Crystal record: VMo4Si10 (I4/mmm)

The starting structure is that of TaW4Si10 (I4/mmm), with Ta replaced by V and W replaced by Mo.

Method
The geometry is from PBEsol (VASP, 500 eV cutoff) under symmetry constraints. Values from the machine-learned potential PET-OMAD-S follow a separate relaxation.

Computing times, on virtual CPUs of a shared server
Method | k-points | One run
PBEsol (VASP) | 10×10×10 | 3.3 min on 12 CPUs
SCAN (VASP) | 10×10×10 | 15 min on 16 CPUs
PET-OMAD-S | n/a | under 1 s on 1 CPU
One run is the wall time to compute the 15-atom cell from scratch, at fixed geometry with those k-points, plus any analysis of its bands, orbitals and charges, which differs between methods.

The density of states is a broadened average over interpolated bands, and can be 20% or more from the value at the Fermi level itself. The k-mesh alone can make changes of about 3% in the density of states, so its trend here is hardly resolved.

Properties
Property | PBEsol | PET-OMAD-S
Formation energy (eV/atom) | −0.589 | −0.590
Volume per atom (Å³) | 13.14 | 13.13
Bulk modulus (GPa) | n/a | 196
Density of states within 0.4 eV of E_F (states/eV per atom) | 0.21 | n/a

It has no band gap in PBEsol, and the states at the Fermi level are mainly Mo d and V d.

Stability
At 0 K, PET-OMAD-S finds no imaginary vibration in a supercell of 60 atoms.

Structure
The crystal is tetragonal (I4/mmm). Its primitive cell in fractional coordinates:
a, b, c = 3.176, 3.176, 19.675 Å; α, β, γ = 94.63°, 85.37°, 90°
Si 0.5317 0.4683 0.9366
Si 0.1323 0.8677 0.7355
Si 0.7329 0.2671 0.5341
Si 0.3335 0.6665 0.3329
Si 0.9346 0.0654 0.1307
Si 0.0654 0.9346 0.8693
Si 0.6665 0.3335 0.6671
Si 0.2671 0.7329 0.4659
Si 0.8677 0.1323 0.2645
Si 0.4683 0.5317 0.0634
V 0 0 0
Mo 0.5996 0.4004 0.8009
Mo 0.1999 0.8001 0.6003
Mo 0.8001 0.1999 0.3997
Mo 0.4004 0.5996 0.1991